Relaxed structures: La2PbSnO6

A uniaxial stress strained La2PbSnO6 along [11-20]. Positive strain is tensile. Indices refer to the conventional cell of the ordered crystal (R-3). The atoms and the rest of the lattice relaxed, so that the only stress is the imposed one.

La2PbSnO6 (R-3), -1.2% uniaxial strain along [11-20], relaxed in PBE (VASP):
{"group": "P-1", "cell": {"a": 6.087, "b": 6.12, "c": 6.135, "alpha": 61.12, "beta": 61.29, "gamma": 60.46}, "sites": [["La", "2i", 0.2232, 0.2203, 0.2231], ["O", "2i", 0.0946, 0.351, 0.8157], ["O", "2i", 0.1873, 0.9046, 0.6496], ["O", "2i", 0.3533, 0.8131, 0.0964], ["Pb", "1h", 0.5, 0.5, 0.5], ["Sn", "1a", 0, 0, 0]]}

La2PbSnO6 (R-3), +1.2% uniaxial strain along [11-20], relaxed in PBE (VASP):
{"group": "P-1", "cell": {"a": 6.09, "b": 6.105, "c": 6.137, "alpha": 61.89, "beta": 61.06, "gamma": 61.25}, "sites": [["La", "2i", 0.2211, 0.2237, 0.2211], ["O", "2i", 0.0938, 0.8159, 0.3501], ["O", "2i", 0.1866, 0.6478, 0.9043], ["O", "2i", 0.3529, 0.0948, 0.8162], ["Pb", "1h", 0.5, 0.5, 0.5], ["Sn", "1a", 0, 0, 0]]}

La2PbSnO6 (R-3), +2.4% uniaxial strain along [11-20], relaxed in PBE (VASP):
{"group": "P-1", "cell": {"a": 6.068, "b": 6.099, "c": 6.162, "alpha": 62.6, "beta": 60.96, "gamma": 61.34}, "sites": [["La", "2i", 0.2202, 0.2252, 0.2203], ["O", "2i", 0.0923, 0.8172, 0.3487], ["O", "2i", 0.1877, 0.6473, 0.9037], ["O", "2i", 0.3542, 0.0945, 0.8178], ["Pb", "1h", 0.5, 0.5, 0.5], ["Sn", "1a", 0, 0, 0]]}

La2PbSnO6 (R-3), +2.4% uniaxial strain along [11-20], other dimensions held, relaxed in PBE (VASP):
{"group": "P-1", "cell": {"a": 6.112, "b": 6.151, "c": 6.151, "alpha": 62.37, "beta": 61.37, "gamma": 61.37}, "sites": [["La", "2i", 0.2196, 0.2224, 0.2198], ["O", "2i", 0.0926, 0.8191, 0.3498], ["O", "2i", 0.184, 0.6474, 0.9062], ["O", "2i", 0.3531, 0.093, 0.8181], ["Pb", "1h", 0.5, 0.5, 0.5], ["Sn", "1a", 0, 0, 0]]}
